Crystal record: BaZn4GeSi2 (P4/mmm)

This crystal was modelled from BaMg4GeSi2 (P4/mmm) by replacing Mg by Zn.

How was it computed?
We optimised the atoms and lattice with plane-wave PBEsol, keeping the symmetry. For comparison we relaxed it with the hybrid HSE06.

Computing times, on virtual CPUs of a shared AMD EPYC server
Method | k-points | One run
PBEsol | 8×8×4 | 30 s on 1 CPU
r2SCAN | 8×8×4 | 52 s on 1 CPU
HISS+SOC | 7×7×3 | 2.9 min on 8 CPUs
HSE06 | 7×7×3 | 52 s on 2 CPUs
One run is the wall time to compute the 8-atom cell from scratch, at fixed geometry with those k-points, plus any analysis of its bands, orbitals and charges, which differs between methods.

PBEsol: This metal's shear constants change too much with the k-mesh or smearing to give. The resistivity is only the part that phonons cause in a perfect, ordered crystal, by the Boltzmann equation with harmonic phonons and no thermal expansion. In tests, half of 74 compounds measured 1.1 to 2 times r2SCAN's value, or 1.2 to 2.1 times PBEsol's, in part from their defects. A quarter measured more, carbides often several times as much, and a few about a third less than was computed. The mean over directions is the inverse of the mean conductivity, and is near a polycrystal's value. HSE06 tends to make a metal's bands too wide and its moments too large, so a GGA is often nearer to measurement.

Where are the atoms?
data_BaZn4GeSi2
_symmetry_space_group_name_H-M 'P4/mmm'
_symmetry_Int_Tables_number 123
_cell_length_a 4.435
_cell_length_b 4.435
_cell_length_c 7.651
_cell_angle_alpha 90
_cell_angle_beta 90
_cell_angle_gamma 90
loop_
_atom_site_label
_atom_site_fract_x
_atom_site_fract_y
_atom_site_fract_z
Zn1 0 0.5 0.3216
Si1 0.5 0.5 0.1584
Ge1 0 0 0.5
Ba1 0 0 0

What is known of its stability?
At 0 K, PBEsol finds no imaginary vibration in a supercell of 144 atoms.

What does the calculation predict?
Property | Method and value
Formation energy (eV/atom) | PBEsol gives −0.210, HSE06 gives −0.199
Volume per atom (Å³) | PBEsol gives 18.81, HSE06 gives 19.67
Resistivity from phonons at 300 K (mean over directions), in μΩ cm | PBEsol gives 29.8
Bulk modulus (GPa) | PBEsol gives 72

It has no band gap in PBEsol. It has none in HISS+SOC or HSE06 either. r2SCAN in a DFT program disagrees on the resistivity from phonons at 300 K (mean over directions), giving 37.8 μΩ cm.